Crystal record: Eu2ZnSe3 (I4/mmm)

Eu2ZnSe3 was derived from Pb2ZnTe3 (I4/mmm; itself made from PbTe by substitution) by replacing Te by Se, then replacing Pb by Eu.

How was it computed?
We optimised the atoms and lattice with plane-wave rev-vdW-DF2 in VASP, keeping the symmetry. We then ran r2SCAN (VASP) on the result.

Computing times, on virtual CPUs of a shared server
Method | k-points | One run
rev-vdW-DF2 (VASP) | 8×8×8 | 8.7 min on 6 CPUs
r2SCAN (VASP) | 8×8×8 | 41 min on 6 CPUs
One run is the wall time to compute the 6-atom cell from scratch, at fixed geometry with those k-points, plus any analysis of its bands, orbitals and charges, which differs between methods.

A machine-learned potential finds that this structure, once disturbed, distorts and gains at least 55 meV per atom. The density of states is a broadened average over interpolated bands, and can be 20% or more from the value at the Fermi level itself. The orbitals' densities at the program's own Fermi level add up to more than the rev-vdW-DF2 density of states. Two such values in three are over 10% too low, and some by half. rev-vdW-DF2: Without U the 4f levels lie too near the Fermi level. r2SCAN: Without U the 4f levels lie too near the Fermi level. The spins were started parallel, and another order may lie lower.

Where are the atoms?
The crystal is tetragonal (I4/mmm). Its primitive cell in extended XYZ format, in Å:
6
Lattice="0 -4.1394 0 -4.1394 0 0 2.0697 -2.0697 -9.1048" pbc="T T T"
Zn -2.07 -2.07 0
Se 0 0 0
Se -2.07 -2.07 -3.085
Se 0 -4.139 -6.019
Eu 0 -4.139 -2.962
Eu -2.07 -2.07 -6.143

What does the calculation predict?
Property | rev-vdW-DF2 | r2SCAN
Formation energy (eV/atom) | −1.471 | n/a
Spin moment per atom (μB) | 2.25 | 2.26
Volume per atom (Å³) | 26.00 | n/a
Density of states at E_F (states/eV per atom) | 1.14 | 0.93

It has no band gap in rev-vdW-DF2, and the states at the Fermi level are mainly Eu f.